Relaxed structures: H2P2ZrO6

In a sheet of H2P2ZrO6, one O atom in 18 was replaced by N or F. All runs used one cell of 33 atoms, in which the atoms and the in-plane lattice relaxed.

A sheet of H2P2ZrO6, relaxed in r2SCAN:
33
Lattice="0 9.4528 0 -8.1863 -4.7264 0 0 0 19.1044" pbc="T T F"
H -2.729 -1.575 6.525
H -5.458 3.151 6.525
H 0 3.151 6.525
P -2.729 -1.575 7.921
P -5.458 3.151 7.921
P 0 3.151 7.921
O -8.182 -3.032 8.357
O -3.992 -0.851 8.357
O -6.927 -0.843 8.357
O -1.469 -0.843 8.357
O -5.453 1.694 8.357
O -6.721 3.875 8.357
O -4.198 3.883 8.357
O -1.264 3.875 8.357
O -2.724 6.421 8.357
Zr -5.458 0 9.552
Zr 0 0 9.552
Zr -2.729 4.726 9.552
O -5.462 -1.694 10.747
O -3.988 0.843 10.747
O -6.923 0.851 10.747
O -1.465 0.851 10.747
O -2.733 3.032 10.747
O -6.717 5.57 10.747
O -4.194 5.577 10.747
O -1.259 5.57 10.747
O -0.004 7.759 10.747
P -5.458 -3.151 11.184
P -2.729 1.575 11.184
P 0 6.302 11.184
H -5.458 -3.151 12.579
H -2.729 1.575 12.579
H 0 6.302 12.579

A sheet of H2P2ZrO6, relaxed in PBEsol:
33
Lattice="0 9.4553 0 -8.1885 -4.7276 0 0 0 19.1044" pbc="T T F"
H -2.73 -1.576 6.512
H -5.459 3.152 6.512
H 0 3.152 6.512
P -2.73 -1.576 7.922
P -5.459 3.152 7.922
P 0 3.152 7.922
O -8.185 -3.041 8.359
O -6.922 -0.841 8.359
O -4 -0.846 8.359
O -1.463 -0.841 8.359
O -5.456 1.687 8.359
O -6.729 3.881 8.359
O -4.192 3.887 8.359
O -1.27 3.881 8.359
O -2.726 6.415 8.359
Zr -5.459 0 9.552
Zr 0 0 9.552
Zr -2.73 4.728 9.552
O -5.462 -1.687 10.745
O -6.918 0.846 10.745
O -3.996 0.841 10.745
O -1.459 0.846 10.745
O -2.733 3.041 10.745
O -6.726 5.568 10.745
O -4.189 5.574 10.745
O -1.267 5.568 10.745
O -0.003 7.768 10.745
P -5.459 -3.152 11.183
P -2.73 1.576 11.183
P 0 6.304 11.183
H -5.459 -3.152 12.593
H -2.73 1.576 12.593
H 0 6.304 12.593

A sheet of H2P2ZrO6, relaxed in r2SCAN+rVV10:
33
Lattice="0 9.4367 0 -8.1724 -4.7184 0 0 0 19.1044" pbc="T T F"
H -2.724 -1.573 6.522
H -5.448 3.146 6.522
H 0 3.146 6.522
P -2.724 -1.573 7.919
P -5.448 3.146 7.919
P 0 3.146 7.919
O -8.165 -3.029 8.356
O -3.989 -0.852 8.356
O -6.916 -0.838 8.356
O -1.467 -0.838 8.356
O -5.44 1.69 8.356
O -6.713 3.867 8.356
O -4.191 3.88 8.356
O -1.265 3.867 8.356
O -2.716 6.408 8.356
Zr -5.448 0 9.552
Zr 0 0 9.552
Zr -2.724 4.718 9.552
O -5.456 -1.69 10.748
O -3.981 0.838 10.748
O -6.908 0.852 10.748
O -1.459 0.852 10.748
O -2.732 3.029 10.748
O -6.705 5.556 10.748
O -4.184 5.57 10.748
O -1.257 5.556 10.748
O -0.008 7.747 10.748
P -5.448 -3.146 11.186
P -2.724 1.573 11.186
P 0 6.291 11.186
H -5.448 -3.146 12.582
H -2.724 1.573 12.582
H 0 6.291 12.582

A sheet of H2P2ZrO6, relaxed in HSE06:
33
Lattice="0 9.4335 0 -8.1696 -4.7167 0 0 0 19.1044" pbc="T T F"
H -2.723 -1.572 6.528
H -5.446 3.144 6.528
H 0 3.144 6.528
P -2.723 -1.572 7.924
P -5.446 3.144 7.924
P 0 3.144 7.924
O -8.166 -3.027 8.36
O -6.912 -0.842 8.36
O -3.984 -0.848 8.36
O -1.465 -0.842 8.36
O -5.443 1.69 8.36
O -6.707 3.869 8.36
O -4.189 3.874 8.36
O -1.261 3.869 8.36
O -2.72 6.407 8.36
Zr -5.446 0 9.552
Zr 0 0 9.552
Zr -2.723 4.717 9.552
O -5.45 -1.69 10.744
O -6.909 0.848 10.744
O -3.981 0.842 10.744
O -1.462 0.848 10.744
O -2.726 3.027 10.744
O -6.704 5.559 10.744
O -4.185 5.565 10.744
O -1.258 5.559 10.744
O -0.003 7.743 10.744
P -5.446 -3.144 11.18
P -2.723 1.572 11.18
P 0 6.289 11.18
H -5.446 -3.144 12.576
H -2.723 1.572 12.576
H 0 6.289 12.576

N substituting for O in a sheet of H2P2ZrO6, 1 in 18, spin-polarized, relaxed in r2SCAN:
33
Lattice="-0.0009 9.4697 0 -8.2136 -4.7341 0 0 0 19.1044" pbc="T T F"
H -0.064 3.097 6.53
H -5.458 3.305 6.519
H -2.682 7.799 6.531
P -5.473 3.222 7.912
P -0.025 3.17 7.924
P -2.723 7.898 7.923
O -6.973 -0.803 8.284
O -3.994 -0.814 8.269
O -1.472 -0.811 8.341
O -5.466 1.747 8.268
O -8.213 -2.995 8.438
O -6.744 3.923 8.374
O -4.224 3.942 8.403
O -1.282 3.912 8.355
O -2.735 6.477 8.465
Zr -5.475 0.024 9.463
Zr -0.012 0.002 9.566
Zr -2.728 4.738 9.59
N -5.48 -1.734 10.685
O -3.994 0.849 10.656
O -6.941 0.873 10.659
O -2.716 3.02 10.741
O -0.04 7.757 10.723
O -1.475 0.825 10.781
O -6.756 5.522 10.825
O -1.246 5.543 10.794
O -4.183 5.536 10.86
P -8.195 1.568 11.163
P -2.75 1.559 11.165
P -5.479 6.233 11.25
H -2.816 1.546 12.559
H -8.124 1.572 12.557
H -5.497 6.209 12.65

N substituting for O in a sheet of H2P2ZrO6, 1 in 18, spin-polarized, relaxed in PBEsol:
33
Lattice="-0.0012 9.4665 0 -8.2182 -4.7322 0 0 0 19.1044" pbc="T T F"
H -0.068 3.098 6.515
H -5.464 3.3 6.507
H -2.686 7.8 6.516
P -5.476 3.218 7.915
P -0.024 3.168 7.923
P -2.724 7.895 7.923
O -6.967 -0.802 8.284
O -3.996 -0.806 8.277
O -1.46 -0.816 8.342
O -5.474 1.738 8.277
O -0.001 1.728 8.436
O -6.748 3.933 8.38
O -4.216 3.941 8.402
O -1.286 3.914 8.361
O -2.74 6.463 8.46
Zr -5.478 0.016 9.473
Zr -0.011 0.001 9.563
Zr -2.73 4.736 9.586
N -5.481 -1.73 10.66
O -4.007 0.844 10.667
O -6.945 0.857 10.666
O -2.722 3.026 10.74
O -0.028 7.762 10.722
O -1.473 0.819 10.772
O -6.771 5.525 10.827
O -1.26 5.546 10.79
O -4.184 5.529 10.854
P -8.201 1.567 11.165
P -2.752 1.558 11.166
P -5.483 6.243 11.245
H -2.807 1.546 12.575
H -8.137 1.573 12.574
H -5.496 6.224 12.66

N substituting for O in a sheet of H2P2ZrO6, 1 in 18, spin-polarized, relaxed in r2SCAN+rVV10:
33
Lattice="-0.0014 9.4505 0 -8.1983 -4.724 0 0 0 19.1044" pbc="T T F"
H -0.067 3.083 6.528
H -5.447 3.304 6.516
H -2.669 7.771 6.529
P -2.716 -1.566 7.92
P -5.464 3.22 7.91
P -0.029 3.166 7.922
O -6.964 -0.791 8.279
O -3.994 -0.812 8.253
O -1.473 -0.794 8.338
O -5.45 1.745 8.265
O -1.287 3.906 8.348
O -8.197 -2.985 8.447
O -6.74 3.912 8.371
O -4.221 3.946 8.405
O -2.724 6.469 8.478
Zr -5.465 0.024 9.457
Zr -0.013 0.002 9.568
Zr -2.723 4.73 9.593
N -5.474 -1.733 10.676
O -3.981 0.835 10.651
O -6.921 0.878 10.658
O -2.715 3.01 10.738
O -0.051 7.739 10.72
O -1.465 0.822 10.795
O -6.739 5.5 10.826
O -1.238 5.516 10.801
O -4.168 5.523 10.871
P -8.177 1.563 11.165
P -2.745 1.552 11.167
P -5.467 6.219 11.253
H -2.821 1.543 12.561
H -8.102 1.572 12.559
H -5.489 6.203 12.654

N substituting for O in a sheet of H2P2ZrO6, 1 in 18, spin-polarized, relaxed in HSE06:
33
Lattice="-0.001 9.4639 0 -8.1918 -4.7311 0 0 0 19.1044" pbc="T T F"
H -0.009 3.141 6.53
H -5.46 3.266 6.521
H -2.719 7.869 6.53
P -5.463 3.187 7.915
P -0.007 3.152 7.926
P -2.728 7.885 7.926
O -3.986 -0.844 8.347
O -5.461 1.714 8.273
O -6.941 -0.846 8.356
O -0.005 1.701 8.374
O -6.723 3.894 8.387
O -4.206 3.898 8.392
O -1.269 3.882 8.355
O -2.731 6.435 8.378
O -1.468 8.615 8.359
Zr -5.461 0.028 9.51
Zr -0.012 0.002 9.554
Zr -2.72 4.734 9.555
O -6.93 0.895 10.676
O -3.987 0.889 10.674
O -1.471 0.854 10.743
O -1.255 5.584 10.738
N -5.461 -1.684 10.809
O -2.702 3.051 10.754
O -6.743 5.565 10.778
O -4.176 5.564 10.787
O -0.03 7.784 10.756
P -8.189 1.59 11.161
P -2.732 1.588 11.161
P -5.46 6.232 11.245
H -8.156 1.56 12.556
H -2.768 1.56 12.557
H -5.464 6.103 12.64

F substituting for O in a sheet of H2P2ZrO6, 1 in 18, spin-polarized, relaxed in r2SCAN:
33
Lattice="0.0016 9.6607 0 -8.2619 -4.8317 0 0 0 19.1044" pbc="T T F"
H -0.06 3.155 6.57
H -5.505 3.624 6.552
H -2.699 7.982 6.572
P -5.506 3.378 7.927
P -0.016 3.115 7.966
P -2.737 7.944 7.968
O -5.496 1.871 8.096
O -6.99 -1.066 8.41
O -4.033 -1.082 8.417
O -0.084 1.647 8.358
O -1.247 3.888 8.442
O -2.649 6.478 8.362
O -1.514 8.734 8.437
O -6.776 4.019 8.474
O -4.245 4.037 8.477
Zr -5.507 0.153 9.271
Zr -0.08 -0.033 9.576
Zr -2.673 4.797 9.58
O -7.053 0.987 10.452
O -3.955 0.975 10.457
O -6.794 -3.94 10.796
O -1.453 0.939 10.784
O -2.705 3.143 10.83
O -4.212 5.738 10.798
O -1.292 5.754 10.79
O -0.065 7.973 10.825
F -5.519 -1.821 10.904
P -8.245 1.642 11.109
P -2.769 1.642 11.11
P -5.507 6.295 11.268
H -8.078 1.531 12.493
H -2.928 1.527 12.495
H -5.508 6.392 12.656

F substituting for O in a sheet of H2P2ZrO6, 1 in 18, spin-polarized, relaxed in PBEsol:
33
Lattice="-0.0001 9.6115 0 -8.2586 -4.8058 0 0 0 19.1044" pbc="T T F"
H -0.011 3.127 6.544
H -5.512 3.459 6.498
H -2.733 7.944 6.544
P -5.508 3.346 7.904
P -8.248 -1.651 7.955
P -2.763 7.963 7.955
O -5.507 1.828 8.182
O -6.952 -0.942 8.355
O -4.06 -0.941 8.352
O -1.522 -0.865 8.395
O -0.022 1.705 8.427
O -1.232 3.941 8.384
O -6.782 4.018 8.404
O -4.231 4.018 8.397
O -2.733 6.511 8.418
Zr -5.506 0.169 9.324
Zr -0.067 -0.028 9.569
Zr -2.686 4.778 9.559
O -6.982 0.871 10.597
O -4.028 0.871 10.595
O -2.752 3.072 10.744
O -6.803 -3.936 10.827
O -1.492 0.852 10.791
O -4.206 5.675 10.82
O -1.261 5.658 10.78
O 0 7.877 10.753
F -5.504 -1.789 10.859
P -8.225 1.59 11.133
P -2.787 1.592 11.133
P -5.504 6.259 11.274
H -8.126 1.549 12.541
H -2.894 1.56 12.541
H -5.5 -3.192 12.67

F substituting for O in a sheet of H2P2ZrO6, 1 in 18, spin-polarized, relaxed in HSE06:
33
Lattice="0.0016 9.6704 0 -8.2424 -4.8366 0 0 0 19.1044" pbc="T T F"
H -5.487 3.685 6.548
H -0.075 3.134 6.57
H -2.679 7.958 6.571
P -5.491 3.417 7.918
P -0.026 3.119 7.967
P -2.721 7.951 7.968
O -5.488 1.918 8.075
O -6.982 -1.069 8.404
O -4.011 -1.078 8.408
O -0.102 1.659 8.384
O -1.255 3.903 8.43
O -2.634 6.494 8.393
O -1.496 8.746 8.42
O -6.757 4.062 8.471
O -4.234 4.07 8.48
Zr -5.494 0.172 9.243
Zr -0.083 -0.03 9.572
Zr -2.663 4.804 9.582
O -7.052 1.008 10.423
O -3.933 1.002 10.425
O -1.442 0.932 10.789
O -2.663 3.148 10.812
O -6.779 5.68 10.821
O -4.204 5.691 10.83
O -1.298 5.758 10.799
O -0.092 7.983 10.8
F -5.503 -1.888 10.966
P -8.232 1.651 11.095
P -2.754 1.65 11.096
P -5.496 6.246 11.306
H -2.927 1.544 12.48
H -8.052 1.556 12.479
H -5.5 6.311 12.698
